Computed properties of ScNbC2 (R-3m)

The starting structure is that of TiC (Fm-3m), with Ti replaced by equal parts of Sc and Nb in one ordered arrangement.

How was it computed?
The DFT code relaxed the cell in PBE, with the DFT code's soft PAW datasets, plane waves to 420 eV, Gaussian smearing of 0.1 eV. A copy was also relaxed with the machine-learned potential PET-OMat-S and r2SCAN.

Computing times, on virtual CPUs of a shared Intel Xeon (Granite Rapids) server
Method | k-points | One run
PBE | 13×13×13 | 36 s on 1 CPU
r2SCAN | 13×13×13 | 56 s on 1 CPU
PET-OMat-S | n/a | under 1 s on 1 CPU
One run is the wall time to compute the 4-atom cell from scratch, at fixed geometry with those k-points, plus any analysis of its bands, orbitals and charges, which differs between methods.

The density of states is a broadened average over interpolated bands, and can be 20% or more from the value at the Fermi level itself. The formation energy's elemental references include diamond-cubic C.

What does the calculation predict?
Property | Method and value
Formation energy (eV/atom) | PBE gives −0.684, PET-OMat-S gives −0.624, r2SCAN gives −0.814
Volume per atom (Å³) | PBE gives 11.78, PET-OMat-S gives 11.89, r2SCAN gives 11.77
Bulk modulus (GPa) | PBE gives 225, PET-OMat-S gives 221
Density of states at E_F (states/eV per atom) | PBE gives 0.16, r2SCAN gives 0.14
Shear modulus (GPa) | PBE gives 164, PET-OMat-S gives 161

It has no band gap in PBE, and the states at the Fermi level are mainly C p and Nb d.

What is known of its stability?
At 0 K, PBE finds no imaginary vibration at the zone centre.

Where are the atoms?
The crystal is trigonal (R-3m). Its primitive cell in JSON:
{"lattice_angstrom": [[1.6012, 0.9245, 5.3054], [-1.6012, 0.9245, 5.3054], [0.0, -1.8489, 5.3054]], "species": ["C", "C", "Sc", "Nb"], "fractional": [[0.7546, 0.7546, 0.7546], [0.2454, 0.2454, 0.2454], [0.0, 0.0, 0.0], [0.5, 0.5, 0.5]]}